Relaxed structures: In6P3As2Sb

In In6P3As2Sb, every In atom was replaced by Al or Ga. Each began in the structure of In6P3As2Sb, and the atoms and the lattice relaxed within its symmetry.

In6P3As2Sb (started in P1), relaxed in PBEsol+D3 (SIESTA):
{"group": "Cm", "cell": {"a": 22.189, "b": 4.274, "c": 7.401, "beta": 109.48}, "sites": [["As", "2a", 0.1691, 0.5, 0.0079], ["As", "2a", 0.3314, 0, 0.9906], ["In", "2a", 0.1225, 0, 0.1243], ["In", "2a", 0.1339, 0.5, 0.6306], ["In", "2a", 0.2886, 0, 0.611], ["In", "2a", 0.2953, 0.5, 0.1373], ["In", "2a", 0.4531, 0.5, 0.6404], ["In", "2a", 0.4569, 0, 0.1064], ["P", "2a", 0.1672, 0, 0.494], ["P", "2a", 0.3315, 0.5, 0.5038], ["P", "2a", 0.4997, 0.5, 0.0022], ["Sb", "2a", 0.0012, 0.5, 0.5014]]}

Al6P3As2Sb (Cm), relaxed in PBEsol (VASP) (doubtful: it relaxed to a cell whose proportions differ from the given one's by over 8%):
{"group": "Cm", "cell": {"a": 20.757, "b": 3.999, "c": 6.925, "beta": 109.47}, "sites": [["Al", "2a", 0.1229, 0, 0.1201], ["Al", "2a", 0.1346, 0.5, 0.6397], ["Al", "2a", 0.2887, 0, 0.9654], ["Al", "2a", 0.2948, 0.5, 0.4521], ["Al", "2a", 0.4521, 0.5, 0.2617], ["Al", "2a", 0.4569, 0, 0.8113], ["As", "2a", 0.1688, 0.5, 0.3305], ["As", "2a", 0.3315, 0, 0.6712], ["P", "2a", 0.0001, 0, 0.9979], ["P", "2a", 0.1678, 0, 0.8413], ["P", "2a", 0.3309, 0.5, 0.1581], ["Sb", "2a", 0.0008, 0.5, 0.501]]}

Al6P3As2Sb (Cm), relaxed in PBEsol+D3 (SIESTA):
{"group": "Cm", "cell": {"a": 20.725, "b": 3.993, "c": 6.913, "beta": 109.48}, "sites": [["Al", "2a", 0.1228, 0, 0.1257], ["Al", "2a", 0.1346, 0.5, 0.6297], ["Al", "2a", 0.2887, 0, 0.6117], ["Al", "2a", 0.2949, 0.5, 0.1378], ["Al", "2a", 0.4522, 0.5, 0.6423], ["Al", "2a", 0.4569, 0, 0.1028], ["As", "2a", 0.1688, 0.5, 0.0074], ["As", "2a", 0.3314, 0, 0.9915], ["P", "2a", 0.0001, 0, 0.0024], ["P", "2a", 0.1677, 0, 0.4942], ["P", "2a", 0.331, 0.5, 0.5039], ["Sb", "2a", 0.0009, 0.5, 0.5006]]}

Ga6P3As2Sb (started in P1), relaxed in PBEsol (VASP) (doubtful: it relaxed to a cell whose proportions differ from the given one's by over 8%):
{"group": "Cm", "cell": {"a": 20.63, "b": 3.976, "c": 6.888, "beta": 109.44}, "sites": [["As", "2a", 0.1688, 0.5, 0.331], ["As", "2a", 0.3317, 0, 0.6712], ["Ga", "2a", 0.1225, 0, 0.1199], ["Ga", "2a", 0.134, 0.5, 0.6395], ["Ga", "2a", 0.2886, 0, 0.9661], ["Ga", "2a", 0.2951, 0.5, 0.4515], ["Ga", "2a", 0.4526, 0.5, 0.2633], ["Ga", "2a", 0.4573, 0, 0.8098], ["P", "2a", 0.1677, 0, 0.8413], ["P", "2a", 0.3316, 0.5, 0.1587], ["P", "2a", 0.4996, 0.5, 0.9982], ["Sb", "2a", 0.0005, 0.5, 0.4996]]}

Ga6P3As2Sb (P1), relaxed in PBEsol+D3 (SIESTA):
12
Lattice="0.0001 -3.9779 0.0001 -2.299 -0.0001 6.4943 -8.0262 1.9892 -6.4871" pbc="T T T"
P -5.701 -1.989 -3.279
Sb -9.165 0.001 -3.231
Ga -3.471 -1.989 -2.526
Ga -6.704 0 -2.402
As -3.458 -1.989 -0.053
P -0.012 -0.001 0.007
As -6.855 0.001 0.053
Ga -1.125 -1.99 0.68
Ga -8.087 -1.988 0.818
Ga -4.546 0 0.903
P -4.636 0 3.277
Ga -2.453 0.001 4.168

Ga6P3As2Sb (P1), held on the lattice of In6P3As2Sb, relaxed in r2SCAN (VASP):
12
Lattice="0 -4.2995 0 -2.4854 -0.0001 7.0225 -8.6815 2.1497 -7.0163" pbc="T T T"
P -6.142 -2.149 -3.528
Ga -3.747 -2.15 -2.707
Ga -7.277 0.003 -2.616
As -3.73 -2.149 -0.031
As -7.415 0 0.04
P -0.028 0 -0.022
Ga -1.225 -2.149 0.746
Ga -8.719 -2.151 0.891
Ga -4.936 0.001 0.966
Sb -1.255 -2.152 3.519
P -5.002 0 3.539
Ga -2.639 -0.003 4.497

Ga6P3As2Sb (P1), held on the lattice of In6P3As2Sb, relaxed in PBEsol (VASP) (doubtful: it relaxed to a cell whose proportions differ from the given one's by over 8%):
12
Lattice="-0.0003 -4.2783 0.0001 -2.4761 -0.0003 6.9942 -8.6474 2.1387 -6.9876" pbc="T T T"
P -6.121 -2.139 -3.516
Ga -3.733 -2.14 -2.698
Ga -7.247 0 -2.607
As -3.715 -2.139 -0.031
As -7.387 0 0.041
P -0.025 0 -0.019
Ga -1.216 -2.139 0.741
Ga -8.691 -2.14 0.889
Ga -4.915 0.001 0.965
Sb -1.251 -2.14 3.504
P -4.983 -0.001 3.526
Ga -2.632 -0.001 4.481

Ga6P3As2Sb (started in P1), held on the lattice of In6P3As2Sb, relaxed in PBEsol+D3 (SIESTA):
{"group": "Cm", "cell": {"a": 22.186, "b": 4.275, "c": 7.4, "beta": 109.47}, "sites": [["As", "2a", 0.1686, 0.5, 0.0057], ["As", "2a", 0.3324, 0, 0.9946], ["Ga", "2a", 0.1233, 0, 0.1261], ["Ga", "2a", 0.1327, 0.5, 0.6273], ["Ga", "2a", 0.2892, 0, 0.6138], ["Ga", "2a", 0.2945, 0.5, 0.1372], ["Ga", "2a", 0.4531, 0.5, 0.64], ["Ga", "2a", 0.4573, 0, 0.1063], ["P", "2a", 0.1686, 0, 0.4965], ["P", "2a", 0.332, 0.5, 0.5037], ["P", "2a", 0.4988, 0.5, 0.9978], ["Sb", "2a", 0.4997, 0, 0.501]]}
